Relaxed structures: AgCrS2

One point defect at a time was put into AgCrS2: Ag-on-S antisite (6-fold site); Ag vacancy. The perfect cell has 28 atoms. Its lattice was held, and the atoms relaxed.

A neutral Ag-on-S antisite (6-fold site) in AgCrS2 (R3m), 28-atom cell, spin-polarized, relaxed in PBEsol (Quantum ESPRESSO):
{"group": "R3", "cell": {"a": 9.195, "c": 20.003}, "sites": [["Ag", "3a", 0, 0, 0.2952], ["Ag", "3a", 0, 0, 0.8997], ["Ag", "9b", 0.0358, 0.5921, 0.6307], ["Ag", "9b", 0.1805, 0.4495, 0.2984], ["Cr", "3a", 0, 0, 0.1401], ["Cr", "9b", 0.0494, 0.8079, 0.8089], ["Cr", "9b", 0.1459, 0.4292, 0.1427], ["S", "3a", 0, 0, 0.4145], ["S", "9b", 0.0484, 0.8091, 0.0803], ["S", "9b", 0.0513, 0.8113, 0.5417], ["S", "9b", 0.1426, 0.4315, 0.874], ["S", "9b", 0.1438, 0.4299, 0.4168]]}

A neutral Ag vacancy in AgCrS2 (R3m), 28-atom cell, spin-polarized, relaxed in PBEsol (Quantum ESPRESSO):
{"group": "R3", "cell": {"a": 9.195, "c": 20.003}, "sites": [["Ag", "9b", 0.048, 0.8315, 0.8212], ["Ag", "9b", 0.1095, 0.4297, 0.1531], ["Cr", "3a", 0, 0, 0.0072], ["Cr", "9b", 0.0531, 0.8106, 0.666], ["Cr", "9b", 0.1401, 0.4306, 0.0011], ["S", "3a", 0, 0, 0.2748], ["S", "3a", 0, 0, 0.7285], ["S", "9b", 0.0444, 0.8036, 0.4003], ["S", "9b", 0.0503, 0.8146, 0.9407], ["S", "9b", 0.1435, 0.4263, 0.7351], ["S", "9b", 0.1447, 0.4272, 0.271]]}
